HgVF6 (R-3)

HgVF6 was built from HgCrF6 (R-3) by replacing Cr by V.

Method
We optimised the atoms and lattice with plane-wave r2SCAN in VASP, keeping the symmetry. For comparison we relaxed it with PBEsol (VASP) and the machine-learned potential MACE-MPA-0.

Computing times, on virtual CPUs of a shared AMD EPYC server
Method | k-points | One run
r2SCAN (VASP) | 9×9×9 | not given
r2SCAN (GPAW) | 9×9×9 | 13 min on 8 CPUs
PBEsol (VASP) | 9×9×9 | not given
HSE06 (VASP) | 5×5×5 | not given
MACE-MPA-0 | n/a | under 1 s on 1 CPU
One run is the wall time to compute the 8-atom cell from scratch, at fixed geometry with those k-points, plus any analysis of its bands, orbitals and charges, which differs between methods.

r2SCAN often misses the gap of magnetic compounds like this one. The density of states is a broadened average over interpolated bands, and can be 20% or more from the value at the Fermi level itself. The spins were started parallel, and another order may lie lower.

Structure
The crystal is trigonal (R-3). Its primitive cell in POSCAR format:
HgVF6
1.0
2.5593 1.4776 4.8373
-2.5593 1.4776 4.8373
0 -2.9552 4.8373
F V Hg
6 1 1
Direct
0.8764 0.2909 0.5557
0.1236 0.7091 0.4443
0.2909 0.5557 0.8764
0.7091 0.4443 0.1236
0.5557 0.8764 0.2909
0.4443 0.1236 0.7091
0.5 0.5 0.5
0 0 0

Stability
At 0 K, MACE-MPA-0 finds almost no stiffness against one strain.

Properties
Formation energy (eV/atom): r2SCAN gives −2.533, PBEsol gives −2.294
Spin moment per atom (μB): r2SCAN gives 0.12, PBEsol gives 0.13
Volume per atom (Å³): r2SCAN gives 13.72, PBEsol gives 14.08, MACE-MPA-0 gives 16.24
Density of states at E_F (states/eV per atom): r2SCAN gives 0.54, PBEsol gives 0.71

It has no band gap in r2SCAN, and the states at the Fermi level are mainly V d. PBEsol+DMFT in the program w2dynamics has no result, as its self-consistent loop didn't settle.